Relaxed structures: NbRu2Fe

In NbRu2Fe, every Ru atom was replaced by Mn, Co, Ni or Rh. Each began in the structure of NbRu2Fe, and the atoms and the lattice relaxed within its symmetry.

NbRu2Fe (P4/mmm), spin-polarized, relaxed in rVV10 (our DFT code):
{"group": "P4/mmm", "cell": {"a": 3.157, "c": 6.015}, "sites": [["Fe", "1b", 0, 0, 0.5], ["Nb", "1a", 0, 0, 0], ["Ru", "2h", 0.5, 0.5, 0.2599]]}

NbMn2Fe (P4/mmm), spin-polarized, relaxed in rVV10 (our DFT code):
{"group": "P4/mmm", "cell": {"a": 3.018, "c": 5.755}, "sites": [["Fe", "1b", 0, 0, 0.5], ["Mn", "2h", 0.5, 0.5, 0.2714], ["Nb", "1a", 0, 0, 0]]}

NbMn2Fe (P4/mmm), spin-polarized, relaxed in r2SCAN (our DFT code) (doubtful):
{"group": "P4/mmm", "cell": {"a": 3.206, "c": 5.579}, "sites": [["Fe", "1b", 0, 0, 0.5], ["Mn", "2h", 0.5, 0.5, 0.2651], ["Nb", "1a", 0, 0, 0]]}

NbCo2Fe (P4/mmm), spin-polarized, not the ground state, relaxed in rVV10 (our DFT code):
{"group": "P4/mmm", "cell": {"a": 2.863, "c": 6.39}, "sites": [["Co", "2h", 0.5, 0.5, 0.285], ["Fe", "1b", 0, 0, 0.5], ["Nb", "1a", 0, 0, 0]]}

NbCo2Fe (P4/mmm), spin-polarized, not the ground state, relaxed in r2SCAN (our DFT code) (doubtful):
{"group": "P4/mmm", "cell": {"a": 2.92, "c": 6.104}, "sites": [["Co", "2h", 0.5, 0.5, 0.2762], ["Fe", "1b", 0, 0, 0.5], ["Nb", "1a", 0, 0, 0]]}

NbNi2Fe (P4/mmm), spin-polarized, unstable to distortion according to a learned potential, relaxed in PBEsol (VASP):
{"group": "P4/mmm", "cell": {"a": 3.146, "c": 5.032}, "sites": [["Fe", "1b", 0, 0, 0.5], ["Nb", "1a", 0, 0, 0], ["Ni", "2h", 0.5, 0.5, 0.2621]]}

NbNi2Fe (P4/mmm), spin-polarized, unstable to distortion according to a learned potential, relaxed in rVV10 (our DFT code):
{"group": "P4/mmm", "cell": {"a": 3.203, "c": 5.152}, "sites": [["Fe", "1b", 0, 0, 0.5], ["Nb", "1a", 0, 0, 0], ["Ni", "2h", 0.5, 0.5, 0.2628]]}

NbNi2Fe (P4/mmm), spin-polarized, unstable to distortion according to a learned potential, relaxed in r2SCAN (our DFT code):
{"group": "P4/mmm", "cell": {"a": 3.161, "c": 5.145}, "sites": [["Fe", "1b", 0, 0, 0.5], ["Nb", "1a", 0, 0, 0], ["Ni", "2h", 0.5, 0.5, 0.2636]]}

NbRh2Fe (P4/mmm), spin-polarized, unstable to distortion according to a learned potential, relaxed in rVV10 (our DFT code):
{"group": "P4/mmm", "cell": {"a": 3.279, "c": 5.623}, "sites": [["Fe", "1b", 0, 0, 0.5], ["Nb", "1a", 0, 0, 0], ["Rh", "2h", 0.5, 0.5, 0.2584]]}

NbRh2Fe (P4/mmm), spin-polarized, unstable to distortion according to a learned potential, relaxed in r2SCAN (our DFT code):
{"group": "P4/mmm", "cell": {"a": 3.237, "c": 5.593}, "sites": [["Fe", "1b", 0, 0, 0.5], ["Nb", "1a", 0, 0, 0], ["Rh", "2h", 0.5, 0.5, 0.2573]]}

NbMn2Fe (P4/mmm), held on the lattice of NbRu2Fe, spin-polarized, relaxed in PBEsol (VASP):
{"group": "P4/mmm", "cell": {"a": 3.101, "c": 5.889}, "sites": [["Fe", "1b", 0, 0, 0.5], ["Mn", "2h", 0.5, 0.5, 0.268], ["Nb", "1a", 0, 0, 0]]}

NbMn2Fe (P4/mmm), held on the lattice of NbRu2Fe, spin-polarized, relaxed in rVV10 (our DFT code):
{"group": "P4/mmm", "cell": {"a": 3.157, "c": 6.015}, "sites": [["Fe", "1b", 0, 0, 0.5], ["Mn", "2h", 0.5, 0.5, 0.2698], ["Nb", "1a", 0, 0, 0]]}

NbMn2Fe (P4/mmm), held on the lattice of NbRu2Fe, spin-polarized, relaxed in r2SCAN (our DFT code) (doubtful):
{"group": "P4/mmm", "cell": {"a": 3.117, "c": 6.01}, "sites": [["Fe", "1b", 0, 0, 0.5], ["Mn", "2h", 0.5, 0.5, 0.2694], ["Nb", "1a", 0, 0, 0]]}
